Relaxed structures: Hf3ZrN4O2

In Hf3ZrN4O2, every N atom was replaced by P, As or Sb. Each began in the structure of Hf3ZrN4O2, and the atoms and the lattice relaxed within its symmetry.

Hf3ZrN4O2 (Amm2), relaxed in r2SCAN (VASP):
{"group": "Amm2", "cell": {"a": 5.641, "b": 5.641, "c": 10.883}, "sites": [["Hf", "2a", 0, 0, 0.1794], ["Hf", "2a", 0, 0, 0.822], ["Hf", "2b", 0.5, 0, 0.32], ["N", "8f", 0.2486, 0.2493, 0.2508], ["O", "2a", 0, 0, 0.0007], ["O", "2b", 0.5, 0, 0.4973], ["Zr", "2b", 0.5, 0, 0.6772]]}

Hf3ZrN4O2 (Amm2), relaxed in PBEsol (VASP):
{"group": "Amm2", "cell": {"a": 5.617, "b": 5.617, "c": 10.868}, "sites": [["Hf", "2a", 0, 0, 0.1781], ["Hf", "2a", 0, 0, 0.8207], ["Hf", "2b", 0.5, 0, 0.6799], ["N", "8f", 0.2488, 0.2495, 0.7492], ["O", "2a", 0, 0, 0.9994], ["O", "2b", 0.5, 0, 0.5022], ["Zr", "2b", 0.5, 0, 0.3227]]}

Hf3ZrP4O2 (Amm2), unstable to distortion according to a learned potential, relaxed in PBEsol (VASP):
{"group": "Amm2", "cell": {"a": 6.956, "b": 6.953, "c": 10.443}, "sites": [["Hf", "2a", 0, 0, 0.1822], ["Hf", "2a", 0, 0, 0.8172], ["Hf", "2b", 0.5, 0, 0.6847], ["O", "2a", 0, 0, 0.9997], ["O", "2b", 0.5, 0, 0.5024], ["P", "8f", 0.2487, 0.2493, 0.7488], ["Zr", "2b", 0.5, 0, 0.3184]]}

Hf3ZrAs4O2 (Amm2), unstable to distortion according to a learned potential, relaxed in PBEsol (VASP):
{"group": "Amm2", "cell": {"a": 7.197, "b": 7.197, "c": 10.464}, "sites": [["As", "8f", 0.2487, 0.2492, 0.2512], ["Hf", "2a", 0, 0, 0.1819], ["Hf", "2a", 0, 0, 0.8183], ["Hf", "2b", 0.5, 0, 0.3161], ["O", "2a", 0, 0, 0.0001], ["O", "2b", 0.5, 0, 0.4976], ["Zr", "2b", 0.5, 0, 0.6811]]}

Hf3ZrSb4O2 (Amm2), unstable to distortion according to a learned potential, relaxed in PBEsol (VASP):
{"group": "Amm2", "cell": {"a": 7.758, "b": 7.755, "c": 10.635}, "sites": [["Hf", "2a", 0, 0, 0.1787], ["Hf", "2a", 0, 0, 0.8221], ["Hf", "2b", 0.5, 0, 0.68], ["O", "2a", 0, 0, 0.0004], ["O", "2b", 0.5, 0, 0.502], ["Sb", "8f", 0.2487, 0.249, 0.7488], ["Zr", "2b", 0.5, 0, 0.3217]]}
